Relaxed structures: Sr3VAsO8

In Sr3VAsO8, every As atom was replaced by P, Ta or Bi. Each began in the structure of Sr3VAsO8, and the atoms and the lattice relaxed within its symmetry.

Sr3VAsO8 (R3m), relaxed in TM (VASP):
{"group": "R3m", "cell": {"a": 5.576, "c": 20.237}, "sites": [["As", "3a", 0, 0, 0.407], ["O", "3a", 0, 0, 0.3227], ["O", "3a", 0, 0, 0.6781], ["O", "9b", 0.0019, 0.5009, 0.7684], ["O", "9b", 0.1676, 0.3351, 0.5643], ["Sr", "3a", 0, 0, 0.2037], ["Sr", "3a", 0, 0, 0.7974], ["Sr", "3a", 0, 0, 0.9994], ["V", "3a", 0, 0, 0.5936]]}

Sr3VAsO8 (R3m), relaxed in HISS (our DFT code):
{"group": "R3m", "cell": {"a": 5.594, "c": 19.905}, "sites": [["As", "3a", 0, 0, 0.594], ["O", "3a", 0, 0, 0.3221], ["O", "3a", 0, 0, 0.6774], ["O", "9b", 0.007, 0.5035, 0.2328], ["O", "9b", 0.169, 0.338, 0.101], ["Sr", "3a", 0, 0, 0.0005], ["Sr", "3a", 0, 0, 0.2013], ["Sr", "3a", 0, 0, 0.7974], ["V", "3a", 0, 0, 0.4057]]}

Sr3VAsO8 (R3m), relaxed in HSE06 (our DFT code):
{"group": "R3m", "cell": {"a": 5.626, "c": 20.009}, "sites": [["As", "3a", 0, 0, 0.5939], ["O", "3a", 0, 0, 0.322], ["O", "3a", 0, 0, 0.6775], ["O", "9b", 0.0059, 0.503, 0.2328], ["O", "9b", 0.1688, 0.3376, 0.101], ["Sr", "3a", 0, 0, 0.0006], ["Sr", "3a", 0, 0, 0.2017], ["Sr", "3a", 0, 0, 0.7968], ["V", "3a", 0, 0, 0.4057]]}

Sr3VAsO8 (R3m), relaxed in AM05 (SIESTA):
{"group": "R3m", "cell": {"a": 5.597, "c": 20.155}, "sites": [["As", "3a", 0, 0, 0.4071], ["O", "3a", 0, 0, 0.3224], ["O", "3a", 0, 0, 0.6776], ["O", "9b", 0, 0.5, 0.2313], ["O", "9b", 0.0029, 0.5015, 0.7683], ["Sr", "3a", 0, 0, 0.2044], ["Sr", "3a", 0, 0, 0.7972], ["Sr", "3a", 0, 0, 0.9991], ["V", "3a", 0, 0, 0.5935]]}

Sr3VPO8 (R3m), relaxed in TM (VASP):
{"group": "R3m", "cell": {"a": 5.474, "c": 20.114}, "sites": [["O", "3a", 0, 0, 0.3294], ["O", "3a", 0, 0, 0.6779], ["O", "9b", 0.1699, 0.3398, 0.564], ["O", "9b", 0.1783, 0.3565, 0.0997], ["P", "3a", 0, 0, 0.4066], ["Sr", "3a", 0, 0, 0.0013], ["Sr", "3a", 0, 0, 0.2047], ["Sr", "3a", 0, 0, 0.7956], ["V", "3a", 0, 0, 0.5935]]}

Sr3VPO8 (R3m), relaxed in r2SCAN+D3(BJ)-ATM (our DFT code):
{"group": "R3m", "cell": {"a": 5.48, "c": 19.956}, "sites": [["O", "3a", 0, 0, 0.3223], ["O", "3a", 0, 0, 0.6709], ["O", "9b", 0.0041, 0.5021, 0.7688], ["O", "9b", 0.0256, 0.5128, 0.2341], ["P", "3a", 0, 0, 0.5937], ["Sr", "3a", 0, 0, 0.2039], ["Sr", "3a", 0, 0, 0.7952], ["Sr", "3a", 0, 0, 0.9986], ["V", "3a", 0, 0, 0.4065]]}

Sr3VPO8 (R3m), relaxed in HISS (our DFT code):
{"group": "R3m", "cell": {"a": 5.494, "c": 19.841}, "sites": [["O", "3a", 0, 0, 0.3229], ["O", "3a", 0, 0, 0.671], ["O", "9b", 0.0003, 0.5002, 0.7682], ["O", "9b", 0.0285, 0.5142, 0.2345], ["P", "3a", 0, 0, 0.594], ["Sr", "3a", 0, 0, 0.2035], ["Sr", "3a", 0, 0, 0.7953], ["Sr", "3a", 0, 0, 0.9987], ["V", "3a", 0, 0, 0.4064]]}

Sr3TaVO8 (R3m), unstable to distortion according to a learned potential, relaxed in PBEsol (our DFT code):
{"group": "R3m", "cell": {"a": 5.757, "c": 19.948}, "sites": [["O", "3a", 0, 0, 0.3144], ["O", "3a", 0, 0, 0.6805], ["O", "9b", 0.0081, 0.504, 0.2327], ["O", "9b", 0.0171, 0.5086, 0.7688], ["Sr", "3a", 0, 0, 0.1981], ["Sr", "3a", 0, 0, 0.8024], ["Sr", "3a", 0, 0, 0.9992], ["Ta", "3a", 0, 0, 0.4057], ["V", "3a", 0, 0, 0.5952]]}

Sr3TaVO8 (R3m), unstable to distortion according to a learned potential, relaxed in TM (VASP):
{"group": "R3m", "cell": {"a": 5.744, "c": 20.267}, "sites": [["O", "3a", 0, 0, 0.3153], ["O", "3a", 0, 0, 0.6795], ["O", "9b", 0.0056, 0.5028, 0.232], ["O", "9b", 0.018, 0.509, 0.7697], ["Sr", "3a", 0, 0, 0.1996], ["Sr", "3a", 0, 0, 0.8012], ["Sr", "3a", 0, 0, 0.9992], ["Ta", "3a", 0, 0, 0.406], ["V", "3a", 0, 0, 0.5943]]}

Sr3TaVO8 (R3m), unstable to distortion according to a learned potential, relaxed in r2SCAN+D3(BJ)-ATM (our DFT code):
{"group": "R3m", "cell": {"a": 5.76, "c": 20.063}, "sites": [["O", "3a", 0, 0, 0.3199], ["O", "3a", 0, 0, 0.6853], ["O", "9b", 0.1712, 0.3423, 0.1005], ["O", "9b", 0.1745, 0.3489, 0.5646], ["Sr", "3a", 0, 0, 0.0009], ["Sr", "3a", 0, 0, 0.1978], ["Sr", "3a", 0, 0, 0.8016], ["Ta", "3a", 0, 0, 0.5945], ["V", "3a", 0, 0, 0.4048]]}

Sr3TaVO8 (R3m), unstable to distortion according to a learned potential, relaxed in HISS (our DFT code):
{"group": "R3m", "cell": {"a": 5.795, "c": 19.887}, "sites": [["O", "3a", 0, 0, 0.3201], ["O", "3a", 0, 0, 0.6855], ["O", "9b", 0.1731, 0.3462, 0.5652], ["O", "9b", 0.1737, 0.3473, 0.0998], ["Sr", "3a", 0, 0, 0.0007], ["Sr", "3a", 0, 0, 0.1967], ["Sr", "3a", 0, 0, 0.8027], ["Ta", "3a", 0, 0, 0.5947], ["V", "3a", 0, 0, 0.4044]]}

Sr3TaVO8 (R3m), unstable to distortion according to a learned potential, relaxed in HSE06 (our DFT code):
{"group": "R3m", "cell": {"a": 5.826, "c": 19.95}, "sites": [["O", "3a", 0, 0, 0.3145], ["O", "3a", 0, 0, 0.6801], ["O", "9b", 0.0129, 0.5065, 0.7681], ["O", "9b", 0.0134, 0.5067, 0.2335], ["Sr", "3a", 0, 0, 0.1974], ["Sr", "3a", 0, 0, 0.803], ["Sr", "3a", 0, 0, 0.9993], ["Ta", "3a", 0, 0, 0.4053], ["V", "3a", 0, 0, 0.5956]]}

Sr3VBiO8 (R3m), unstable to distortion according to a learned potential, relaxed in PBEsol (our DFT code):
{"group": "R3m", "cell": {"a": 5.858, "c": 20.082}, "sites": [["Bi", "3a", 0, 0, 0.4091], ["O", "3a", 0, 0, 0.3118], ["O", "3a", 0, 0, 0.6799], ["O", "9b", 0.013, 0.5065, 0.2322], ["O", "9b", 0.0413, 0.5207, 0.7694], ["Sr", "3a", 0, 0, 0.2002], ["Sr", "3a", 0, 0, 0.8028], ["Sr", "3a", 0, 0, 0.9965], ["V", "3a", 0, 0, 0.5951]]}

Sr3VBiO8 (R3m), unstable to distortion according to a learned potential, relaxed in TM (VASP):
{"group": "R3m", "cell": {"a": 5.842, "c": 20.404}, "sites": [["Bi", "3a", 0, 0, 0.5904], ["O", "3a", 0, 0, 0.3212], ["O", "3a", 0, 0, 0.687], ["O", "9b", 0.1719, 0.3438, 0.1019], ["O", "9b", 0.1883, 0.3766, 0.5632], ["Sr", "3a", 0, 0, 0.0034], ["Sr", "3a", 0, 0, 0.1986], ["Sr", "3a", 0, 0, 0.7983], ["V", "3a", 0, 0, 0.4057]]}

Sr3VBiO8 (R3m), unstable to distortion according to a learned potential, relaxed in r2SCAN+D3(BJ)-ATM (our DFT code):
{"group": "R3m", "cell": {"a": 5.857, "c": 20.192}, "sites": [["Bi", "3a", 0, 0, 0.4084], ["O", "3a", 0, 0, 0.3119], ["O", "3a", 0, 0, 0.6795], ["O", "9b", 0.0136, 0.5068, 0.2324], ["O", "9b", 0.0383, 0.5192, 0.7694], ["Sr", "3a", 0, 0, 0.2001], ["Sr", "3a", 0, 0, 0.8025], ["Sr", "3a", 0, 0, 0.9968], ["V", "3a", 0, 0, 0.5951]]}

Sr3VBiO8 (R3m), unstable to distortion according to a learned potential, relaxed in HISS (our DFT code):
{"group": "R3m", "cell": {"a": 5.878, "c": 19.99}, "sites": [["Bi", "3a", 0, 0, 0.4074], ["O", "3a", 0, 0, 0.3115], ["O", "3a", 0, 0, 0.6796], ["O", "9b", 0.0181, 0.509, 0.2332], ["O", "9b", 0.0309, 0.5154, 0.7688], ["Sr", "3a", 0, 0, 0.1985], ["Sr", "3a", 0, 0, 0.8038], ["Sr", "3a", 0, 0, 0.9976], ["V", "3a", 0, 0, 0.5956]]}

Sr3VBiO8 (R3m), unstable to distortion according to a learned potential, relaxed in HSE06 (our DFT code):
{"group": "R3m", "cell": {"a": 5.916, "c": 20.077}, "sites": [["Bi", "3a", 0, 0, 0.5923], ["O", "3a", 0, 0, 0.3203], ["O", "3a", 0, 0, 0.6886], ["O", "9b", 0.1755, 0.3511, 0.1001], ["O", "9b", 0.1832, 0.3663, 0.5646], ["Sr", "3a", 0, 0, 0.0028], ["Sr", "3a", 0, 0, 0.1966], ["Sr", "3a", 0, 0, 0.8011], ["V", "3a", 0, 0, 0.4044]]}

Sr3VBiO8 (R3m), unstable to distortion according to a learned potential, relaxed in AM05 (SIESTA):
{"group": "R3m", "cell": {"a": 5.889, "c": 20.297}, "sites": [["Bi", "3a", 0, 0, 0.41], ["O", "3a", 0, 0, 0.3123], ["O", "3a", 0, 0, 0.6787], ["O", "9b", 0.0136, 0.5068, 0.2319], ["O", "9b", 0.0457, 0.5228, 0.7698], ["Sr", "3a", 0, 0, 0.2015], ["Sr", "3a", 0, 0, 0.8017], ["Sr", "3a", 0, 0, 0.9962], ["V", "3a", 0, 0, 0.5946]]}

Sr3TaVO8 (R3m), held on the lattice of Sr3VAsO8, relaxed in r2SCAN (our DFT code):
{"group": "R3m", "cell": {"a": 5.599, "c": 20.09}, "sites": [["O", "3a", 0, 0, 0.3144], ["O", "3a", 0, 0, 0.6801], ["O", "9b", 0.0035, 0.5017, 0.2322], ["O", "9b", 0.0202, 0.5101, 0.7697], ["Sr", "3a", 0, 0, 0.1996], ["Sr", "3a", 0, 0, 0.8012], ["Sr", "3a", 0, 0, 0.9988], ["Ta", "3a", 0, 0, 0.405], ["V", "3a", 0, 0, 0.5952]]}

Sr3TaVO8 (R3m), held on the lattice of Sr3VAsO8, relaxed in PBEsol (our DFT code):
{"group": "R3m", "cell": {"a": 5.573, "c": 19.978}, "sites": [["O", "3a", 0, 0, 0.314], ["O", "3a", 0, 0, 0.6806], ["O", "9b", 0.0017, 0.5009, 0.232], ["O", "9b", 0.0225, 0.5112, 0.7699], ["Sr", "3a", 0, 0, 0.1996], ["Sr", "3a", 0, 0, 0.8012], ["Sr", "3a", 0, 0, 0.9987], ["Ta", "3a", 0, 0, 0.4052], ["V", "3a", 0, 0, 0.5951]]}

Sr3TaVO8 (R3m), held on the lattice of Sr3VAsO8, relaxed in TM (VASP):
{"group": "R3m", "cell": {"a": 5.576, "c": 20.238}, "sites": [["O", "3a", 0, 0, 0.3146], ["O", "3a", 0, 0, 0.6799], ["O", "9b", 0.0228, 0.5114, 0.7705], ["O", "9b", 0.1667, 0.3334, 0.5648], ["Sr", "3a", 0, 0, 0.2005], ["Sr", "3a", 0, 0, 0.8004], ["Sr", "3a", 0, 0, 0.9988], ["Ta", "3a", 0, 0, 0.4054], ["V", "3a", 0, 0, 0.5946]]}

Sr3TaVO8 (R3m), held on the lattice of Sr3VAsO8, relaxed in r2SCAN+D3(BJ)-ATM (our DFT code):
{"group": "R3m", "cell": {"a": 5.577, "c": 20.053}, "sites": [["O", "3a", 0, 0, 0.3142], ["O", "3a", 0, 0, 0.6803], ["O", "9b", 0.0027, 0.5014, 0.2321], ["O", "9b", 0.0209, 0.5105, 0.7698], ["Sr", "3a", 0, 0, 0.1997], ["Sr", "3a", 0, 0, 0.8011], ["Sr", "3a", 0, 0, 0.9987], ["Ta", "3a", 0, 0, 0.405], ["V", "3a", 0, 0, 0.5952]]}

Sr3TaVO8 (R3m), held on the lattice of Sr3VAsO8, relaxed in HISS (our DFT code):
{"group": "R3m", "cell": {"a": 5.594, "c": 19.905}, "sites": [["O", "3a", 0, 0, 0.3142], ["O", "3a", 0, 0, 0.6799], ["O", "9b", 0.0069, 0.5035, 0.2327], ["O", "9b", 0.019, 0.5095, 0.7693], ["Sr", "3a", 0, 0, 0.1989], ["Sr", "3a", 0, 0, 0.8019], ["Sr", "3a", 0, 0, 0.9988], ["Ta", "3a", 0, 0, 0.4049], ["V", "3a", 0, 0, 0.5954]]}

Sr3TaVO8 (R3m), held on the lattice of Sr3VAsO8, relaxed in HSE06 (our DFT code):
{"group": "R3m", "cell": {"a": 5.626, "c": 20.009}, "sites": [["O", "3a", 0, 0, 0.3201], ["O", "3a", 0, 0, 0.6857], ["O", "9b", 0.1699, 0.3397, 0.1006], ["O", "9b", 0.1761, 0.3522, 0.564], ["Sr", "3a", 0, 0, 0.0012], ["Sr", "3a", 0, 0, 0.1984], ["Sr", "3a", 0, 0, 0.8009], ["Ta", "3a", 0, 0, 0.5951], ["V", "3a", 0, 0, 0.4046]]}
